Crystal record: TaVW2 (P2/m)

TaVW2 was built from NbVW2 (P2/m; itself made from VW by substitution) by rearranging the V and Nb atoms into a pattern of space group P2/m, then replacing Nb by Ta.

Method
We optimised the atoms and lattice with plane-wave PBE in our DFT code, keeping the symmetry. For comparison we relaxed it with the machine-learned potential PET-OMat-S.

Computing times, on virtual CPUs of a shared Intel Xeon (Granite Rapids) server
Method | k-points | One run
PBE (our DFT code) | 7×8×6 | 1.8 min on 1 CPU
r2SCAN (VASP) | 7×8×6 | not given
PET-OMat-S | n/a | under 1 s on 1 CPU
One run is the wall time to compute the 8-atom cell from scratch, at fixed geometry with those k-points, plus any analysis of its bands, orbitals and charges, which differs between methods.

The density of states is a broadened average over interpolated bands, and can be 20% or more from the value at the Fermi level itself.

Structure
The crystal is monoclinic, P2/m (No. 10), with a = 5.261 Å, b = 4.472 Å, c = 5.498 Å, β = 99.7°. Its sites are V 2m (0.243, 0, 0.123); Ta 2m (0.255, 0, 0.630); W 2n (0.005, 1/2, 0.247), 1e (1/2, 1/2, 0), 1h (1/2, 1/2, 1/2).

Properties
Property | PBE | PET-OMat-S
Formation energy (eV/atom) | −0.054 | −0.054
Volume per atom (Å³) | 15.94 | 15.98
Bulk modulus (GPa) | 244 | 234
Density of states at E_F (states/eV per atom) | 0.83 | n/a
Shear modulus (GPa) | 75 | 67
Debye temperature from elasticity (K) | 292 | 277
Highest phonon at Γ (cm⁻¹) | 276 | 271

It has no band gap in PBE, and the states at the Fermi level are mainly V d and W d.

Stability
At 0 K, PBE finds no imaginary vibration at the zone centre.